Crystal record: Hg2Be3S4Se (R3m)

Hg2Be3S4Se was derived from Hg2Zn3S4Se (R3m; itself made from ZnS by substitution) by replacing Zn by Be.

Method
The geometry is from PBEsol (VASP, 450 eV cutoff) under symmetry constraints. Values from the machine-learned potential PET-MAD-S 1.6 follow a separate relaxation.

Computing times, on virtual CPUs of a shared server
Method | k-points | One run
PBEsol (VASP) | 8×8×8 | 3.5 min on 1 CPU
r2SCAN (VASP) | 8×8×8 | 14 min on 4 CPUs
PET-MAD-S 1.6 | n/a | under 1 s on 1 CPU
One run is the wall time to compute the 10-atom cell from scratch, at fixed geometry with those k-points, plus any analysis of its bands, orbitals and charges, which differs between methods.

A machine-learned potential finds that this structure, once disturbed, distorts and gains at least 8 meV per atom. The formation energy's elemental references include the S8 molecule.

Properties
Method | Formation energy (eV/atom) | Volume per atom (Å³)
PBEsol | −0.538 | 18.70
PET-MAD-S 1.6 | −0.652 | 19.00

It has no band gap in PBEsol.

Stability
At 0 K, PET-MAD-S 1.6 finds a vibration that is very soft or unstable.

Structure
Trigonal, R3m (No. 160, hexagonal axes), with a = 3.668 Å, c = 48.129 Å
S 3a (0, 0, 0.6908), 3a (0, 0, 0.0813), 3a (0, 0, 0.4707), 3a (0, 0, 0.2168)
Be 3a (0, 0, 0.7341), 3a (0, 0, 0.1244), 3a (0, 0, 0.0109)
Se 3a (0, 0, 0.9653)
Hg 3a (0, 0, 0.5219), 3a (0, 0, 0.2670)